Crystal record: NaVSeO4 (P-3m1)

The starting structure is that of KNaSO4 (P-3m1), with Na replaced by V, K replaced by Na, and S replaced by Se.

VASP relaxed the atoms and the lattice in PBE+U, with PBE PAW potentials (O, Na_pv, V_pv, Se), a 520 eV cutoff, Gaussian smearing of 0.05 eV, U = 3.25 eV on V d and 5×5×4 k-points along the computed cell's own vectors. r2SCAN was run once at that geometry, with no U, from the same starting spins. The spins are collinear and spin–orbit coupling is left out, so no moment has an orbital part. An atom's moment is the part within a sphere round it, so the atoms' moments needn't add up to the cell's. In a test, such moments on V to Ni lay typically 0.2 to 0.4 μB from measured ordered moments. In a test, a search of spin orders like the one below ended with antiparallel spins for three in four known antiferromagnets, and with parallel ones for seven in eight ferromagnets.

Computing times, on virtual CPUs of a shared server
Method | k-points | Work | Runs | Total CPU time
PBE+U (VASP) | 5×5×4 | 1 cell of 14 atoms, relaxed | 10 | 6.9 h
r2SCAN (VASP) | 5×5×4 | 1 cell of 14 atoms, fixed geometry | 1 | 31 min
A total includes any relaxation, mostly from another method's geometry, and further runs for band edges, spin states, other properties or references, whose cells and meshes can differ.

A machine-learned potential finds that the relaxed structure, once disturbed, distorts and gains about 222 meV per atom or more. The PBE+U formation energy is against the pure elements, each relaxed by the same method but with no U on V. It includes the fitted corrections of Wang et al. (2021) that the Materials Project uses: −0.687 eV for each O and −1.700 eV for each V. In a test on known compounds, such values lay typically 0.05 eV per atom from measured enthalpies, and over 0.18 in one case of ten. It doesn't show whether the crystal is stable against other compounds.

Net spin moment of the 14-atom cell: PBE+U gives 4.00 μB, r2SCAN gives 4.00 μB
Formation energy: PBE+U gives −1.532 eV/atom
Volume: PBE+U gives 13.80 Å³ per atom

In PBE+U the state given has parallel spins, and a gap at the computed k-points. Its spins started with sizes of 3 μB on V. The crystal was first relaxed from a start with parallel spins, and two other patterns of signs were then tried at that geometry. The first state is the one given. The nearest other had antiparallel spins that cancel, and lay within 1 meV per atom of V of it, above or below. So small a difference leaves the true order open. The relaxation kept the symmetry of the atoms and their starting spins. Any distortions of under 0.02 Å were then averaged out.

The crystal is trigonal, P-3m1 (No. 164), with a = 5.943 Å, c = 6.319 Å. These and the sites are of the conventional cell, and the computed one has 14 atoms.

Element | Site | Position | Spin moment in PBE+U (μB) | Spin moment in r2SCAN (μB)
O | 6i | 0.1427, 0.2854, 0.2890 | −0.03 | −0.04
O | 2d | 1/3, 2/3, 0.0262 | −0.01 | 0.00
Na | 2d | 2/3, 1/3, 0.2919 | 0.00 | 0.00
V | 1b | 0, 0, 1/2 | 1.08 | 1.26
V | 1a | 0, 0, 0 | 2.70 | 2.53
Se | 2d | 1/3, 2/3, 0.2843 | 0.02 | 0.04